Relaxed structures: WP2

In WP2, every W atom was replaced by Mo or Te. Each began in the structure of WP2, and the atoms and the lattice relaxed within its symmetry.

MoP2 (P63/mmc), relaxed in PBE (VASP):
{"group": "P6_3/mmc", "cell": {"a": 3.364, "c": 10.142}, "sites": [["Mo", "2d", "1/3", "2/3", 0.75], ["P", "4e", 0, 0, 0.1067]]}

TeP2 (P63/mmc), unstable to distortion according to a learned potential, relaxed in PBE (VASP):
{"group": "P6_3/mmc", "cell": {"a": 4.189, "c": 10.391}, "sites": [["P", "4e", 0, 0, 0.0997], ["Te", "2d", "1/3", "2/3", 0.75]]}

TeP2 (P63/mmc), held on the lattice of WP2, relaxed in PBE (VASP):
{"group": "P6_3/mmc", "cell": {"a": 3.386, "c": 10.142}, "sites": [["P", "4e", 0, 0, 0.0948], ["Te", "2d", "1/3", "2/3", 0.75]]}
